Relaxed structures: SiS2

In SiS2, one Si atom in 16 was replaced by Te or Pt. All runs used one cell of 48 atoms, in which the atoms and the lattice relaxed.

Te substituting for Si in SiS2 (Ibam), 1 in 16, relaxed in HSE06+D3 (VASP):
48
Lattice="-0.1861 10.1062 -5.5798 0.1859 10.1062 5.5799 11.5747 -0.0001 5.9022" pbc="T T T"
S 1.137 10.566 -2.733
S 4.533 8.994 -2.565
Te -0.043 8.975 -1.406
Si 2.85 5.074 -1.26
Si 2.789 15.177 -1.275
Si 5.708 10.182 -1.243
S 4.096 6.131 0.098
S 4.603 11.357 0.147
S 4.023 16.277 0.073
S 1.687 3.999 0.155
S 6.888 9.096 0.152
S 1.657 14.097 0.171
S 1.635 8.939 0.541
Si 2.915 5.071 1.524
Si 0.153 10.041 1.486
Si 5.743 10.231 1.546
Si 2.907 15.18 1.507
Si 11.334 10.04 1.604
S 9.852 8.941 2.551
S 1.069 11.549 2.676
S 4.022 3.87 2.892
S 9.8 3.999 2.937
S 1.851 6.247 2.941
S 4.6 9.094 2.94
S 6.882 11.358 2.946
S 4.071 14.026 2.865
S 9.83 14.096 2.921
S 7.391 6.131 2.993
S 1.864 16.343 2.963
S 7.464 16.277 3.018
Si 0.142 10.374 4.174
Si 5.779 10.182 4.335
Si 8.637 5.074 4.351
Si 8.697 15.176 4.366
S 1.369 9.143 5.38
S 9.809 6.236 5.708
S 6.955 8.996 5.657
S 9.822 16.352 5.73
S 7.601 3.92 5.807
S 10.351 10.567 5.821
S 4.705 11.283 5.808
S 7.651 13.976 5.78
S 10.606 1.443 5.995
Si 5.929 10.141 7.126
Si 8.758 15.176 7.147
Si 8.765 5.073 7.165
S 7.152 11.284 8.444
S 10.488 9.145 8.868

Te substituting for Si in SiS2 (Ibam), 1 in 16, relaxed in rVV10 (our DFT code):
48
Lattice="-0.2831 9.5533 -5.666 0.2825 9.5534 5.6661 11.3315 -0.0003 6.2011" pbc="T T T"
S 0.998 10.298 -2.897
S 1.499 5.939 -2.566
S 4.263 8.446 -2.486
Te -0.067 8.635 -1.428
Si 2.76 4.782 -1.224
Si 5.508 9.619 -1.159
Si 2.646 14.335 -1.242
S 4.079 5.797 0.145
S 3.924 15.468 0.094
S 1.581 3.694 0.215
S 6.736 8.524 0.24
S 4.411 10.813 0.268
S 1.519 13.261 0.258
S 1.687 8.361 0.518
Si 0.255 9.526 1.526
Si 2.855 4.754 1.6
Si 2.831 14.357 1.576
Si 5.597 9.677 1.673
Si 10.94 9.527 1.82
S 9.508 8.362 2.83
S 1.267 10.932 2.803
S 4.087 13.221 2.919
S 3.977 3.541 2.995
S 1.775 5.953 3.035
S 9.614 3.695 3.133
S 4.459 8.524 3.107
S 6.784 10.813 3.078
S 9.675 13.261 3.089
S 7.115 5.798 3.202
S 7.27 15.468 3.254
Si 0.214 9.738 4.239
Si 5.686 9.619 4.506
Si 8.435 4.782 4.571
Si 8.548 14.335 4.589
S 1.436 8.528 5.511
S 6.931 8.446 5.832
S 9.695 5.94 5.914
S 4.596 10.713 6.015
S 7.501 13.094 6.018
S 9.702 15.507 5.978
S 7.39 3.668 6.094
S 10.21 1.379 6.209
S 10.196 10.296 6.243
Si 5.88 9.582 7.339
Si 8.646 4.804 7.437
Si 8.622 14.308 7.413
S 7.164 10.713 8.663
S 10.324 8.527 9.168

Te substituting for Si in SiS2 (Ibam), 1 in 16, relaxed in r2SCAN+D3(BJ) (our DFT code):
48
Lattice="-0.2098 9.5553 -5.5859 0.2106 9.5549 5.5851 11.407 0.0002 5.9641" pbc="T T T"
S 1.043 10.22 -2.813
S 4.389 8.466 -2.539
Te -0.05 8.6 -1.406
Si 2.807 4.785 -1.229
Si 5.6 9.632 -1.218
Si 2.715 14.332 -1.246
S 4.094 5.799 0.133
S 3.97 15.442 0.087
S 1.621 3.715 0.181
S 6.799 8.544 0.171
S 4.496 10.81 0.179
S 1.574 13.271 0.215
S 1.7 8.434 0.493
Si 0.244 9.527 1.498
Si 2.857 14.349 1.534
Si 2.873 4.764 1.556
Si 5.654 9.682 1.574
Si 11.064 9.526 1.653
S 9.608 8.433 2.658
S 1.207 10.932 2.773
S 3.973 3.557 2.933
S 4.066 13.215 2.879
S 9.734 13.27 2.935
S 9.686 3.715 2.969
S 7.214 5.798 3.018
S 1.795 5.945 2.967
S 4.51 8.543 2.976
S 6.812 10.81 2.968
S 1.809 15.496 3.011
S 7.339 15.441 3.062
Si 0.161 9.738 4.179
Si 8.501 4.783 4.379
Si 5.708 9.631 4.365
Si 8.593 14.331 4.396
S 1.338 8.528 5.454
S 9.71 5.939 5.725
S 6.92 8.467 5.687
S 4.611 10.718 5.84
S 7.544 13.111 5.802
S 9.723 15.499 5.768
S 7.452 3.658 5.856
S 10.312 1.376 5.965
S 10.266 10.222 5.964
Si 8.661 4.792 7.201
Si 5.864 9.595 7.159
Si 8.644 14.318 7.179
S 7.117 10.718 8.478
S 10.39 8.53 8.868

Pt substituting for Si in SiS2 (Ibam), 1 in 16, relaxed in HSE06+D3 (VASP):
{"group": "F222", "cell": {"a": 11.237, "b": 20.173, "c": 22.106}, "sites": [["Pt", "4a", 0, 0, 0], ["S", "16k", 0.1168, 0.0577, 0.5529], ["S", "16k", 0.1245, 0.1942, 0.4272], ["S", "16k", 0.1246, 0.1943, 0.676], ["S", "16k", 0.1246, 0.0563, 0.3012], ["S", "16k", 0.1254, 0.0557, 0.8017], ["S", "16k", 0.1254, 0.1934, 0.9267], ["S", "16k", 0.1255, 0.1933, 0.1753], ["S", "16k", 0.1435, 0.0545, 0.0504], ["Si", "4b", 0, 0, 0.5], ["Si", "8e", 0.2337, 0, 0.5], ["Si", "8g", 0, 0, 0.2497], ["Si", "8h", 0.25, 0.25, 0.124], ["Si", "8h", 0.25, 0.25, 0.6245], ["Si", "8i", 0.25, 0.0003, 0.25], ["Si", "16k", 0.0001, 0.2496, 0.8757]]}

Pt substituting for Si in SiS2 (Ibam), 1 in 16, relaxed in rVV10 (our DFT code) (doubtful: it relaxed to a cell whose proportions differ from the given one's by over 8%):
{"group": "F222", "cell": {"a": 11.366, "b": 18.878, "c": 21.951}, "sites": [["Pt", "4b", 0, 0, 0.5], ["S", "16k", 0.1166, 0.062, 0.0548], ["S", "16k", 0.1243, 0.1905, 0.9293], ["S", "16k", 0.1244, 0.1908, 0.1783], ["S", "16k", 0.1249, 0.0599, 0.8037], ["S", "16k", 0.1251, 0.0594, 0.3038], ["S", "16k", 0.1256, 0.1891, 0.6772], ["S", "16k", 0.1257, 0.1895, 0.4289], ["S", "16k", 0.1443, 0.0581, 0.5534], ["Si", "4a", 0, 0, 0], ["Si", "8e", 0.2338, 0, 0], ["Si", "8g", 0, 0, 0.2499], ["Si", "8h", 0.25, 0.25, 0.1245], ["Si", "8h", 0.25, 0.25, 0.6239], ["Si", "8i", 0.25, 0.0002, 0.75], ["Si", "16k", 0.0002, 0.2493, 0.3757]]}

Pt substituting for Si in SiS2 (Ibam), 1 in 16, relaxed in r2SCAN+D3(BJ) (our DFT code):
{"group": "F222", "cell": {"a": 11.212, "b": 18.962, "c": 22.099}, "sites": [["Pt", "4b", 0, 0, 0.5], ["S", "16k", 0.1167, 0.0613, 0.0537], ["S", "16k", 0.1245, 0.1912, 0.9283], ["S", "16k", 0.1245, 0.1914, 0.1772], ["S", "16k", 0.125, 0.0591, 0.8027], ["S", "16k", 0.125, 0.0588, 0.3026], ["S", "16k", 0.1255, 0.1904, 0.4279], ["S", "16k", 0.1255, 0.1901, 0.6763], ["S", "16k", 0.1437, 0.0573, 0.5521], ["Si", "4a", 0, 0, 0], ["Si", "8e", 0.2338, 0, 0], ["Si", "8g", 0, 0, 0.2499], ["Si", "8h", 0.25, 0.25, 0.1245], ["Si", "8h", 0.25, 0.25, 0.624], ["Si", "8i", 0.25, 0.0001, 0.75], ["Si", "16k", 0.0002, 0.2494, 0.3757]]}
